Tetragonal LaZn2GaAs from first principles

LaZn2GaAs was modelled from LaZn2InAs (P4/nmm; itself made from LaCu2Sn2 by substitution) by replacing In by Ga.

How was it computed?
We optimised the atoms and lattice with plane-wave PBE in Quantum ESPRESSO, keeping the symmetry. For comparison we relaxed it with the machine-learned potential PET-OMat-S and PBEsol (VASP).

Computing times, on virtual CPUs of a shared server
Method | k-points | One run
PBE (Quantum ESPRESSO) | 7×7×4 | 5.9 min on 8 CPUs
PBEsol (VASP) | 7×7×4 | not given
PET-OMat-S | n/a | under 1 s on 1 CPU
One run is the wall time to compute the 10-atom cell from scratch, at fixed geometry with those k-points, plus any analysis of its bands, orbitals and charges, which differs between methods.

The density of states is a broadened average over interpolated bands, and can be 20% or more from the value at the Fermi level itself.

What does the calculation predict?
Formation energy (eV/atom): PBE gives −0.506, PET-OMat-S gives −0.513, PBEsol gives −0.529
Volume per atom (Å³): PBE gives 20.54, PET-OMat-S gives 20.56, PBEsol gives 19.47
Bulk modulus (GPa): PET-OMat-S gives 67
Density of states at E_F (states/eV per atom): PBE gives 0.30, PBEsol gives 0.28

It has no band gap in PBE.

What is known of its stability?
At 0 K, PET-OMat-S finds no imaginary vibration in a supercell of 40 atoms.

Where are the atoms?
The crystal is tetragonal (P4/nmm). Its primitive cell in fractional coordinates:
a, b, c = 4.555, 4.555, 9.897 Å; α, β, γ = 90°, 90°, 90°
Zn 0 0.5 0.6249
Zn 0.5 0 0.3751
Zn 0 0 0
Zn 0.5 0.5 0
As 0.5 0.5 0.5
As 0 0 0.5
Ga 0 0.5 0.8712
Ga 0.5 0 0.1288
La 0.5 0 0.7474
La 0 0.5 0.2526